Crystal record: B5P3As2 (Imm2)

The starting structure is that of BP (F-43m), with 2/5 of the P replaced by As in one ordered arrangement.

VASP relaxed the cell in r2SCAN, with PBE PAW potentials (B, P, As), a 520 eV cutoff, Gaussian smearing of 0.02 eV. A copy was also relaxed with PBEsol (GPAW).

Computing times, on virtual CPUs of a shared AMD EPYC server
Method | k-points | One run
r2SCAN (VASP) | 7×7×7 | not given
r2SCAN (GPAW) | 7×7×7 | 5.6 min on 8 CPUs
PBEsol (GPAW) | 7×7×7 | 4.5 min on 2 CPUs
rSCAN (VASP) | 7×7×7 | not given
One run is the wall time to compute the 10-atom cell from scratch, at fixed geometry with those k-points, plus any analysis of its bands, orbitals and charges, which differs between methods.

The formation energy's elemental references include orthorhombic P. The hardness isn't simulated, but is estimated as 0.151 times the shear modulus, by Teter's empirical rule. In tests on known covalent crystals, that was typically within 20% of the measured hardness, and at times 50% off. It leaves out the hardening of real samples by alloying, dopants and other defects.

Property | Method and value
Formation energy (eV/atom) | r2SCAN gives −0.327, PBEsol gives −0.264
Bulk modulus (GPa) | PBEsol gives 158
Vickers hardness estimate (GPa) | PBEsol gives 22.3
Shear modulus (GPa) | PBEsol gives 148

At 0 K, PBEsol finds no imaginary vibration at the zone centre.

The crystal is orthorhombic (Imm2). Its primitive cell in JSON:
{"lattice_angstrom": [[3.2766, 0.0, 0.0], [0.0, 0.0, -4.6308], [-1.6383, 8.1947, 2.3154]], "species": ["B", "B", "B", "B", "B", "P", "P", "P", "As", "As"], "fractional": [[0.6955, 0.7095, 0.3909], [0.0955, 0.0858, 0.1911], [0.5, 0.4923, 0.0], [0.9045, 0.8948, 0.8089], [0.3045, 0.3186, 0.6091], [0.5967, 0.8452, 0.1935], [0.0, 0.2464, 0.0], [0.4033, 0.6518, 0.8065], [0.1982, 0.451, 0.3965], [0.8018, 0.0545, 0.6035]]}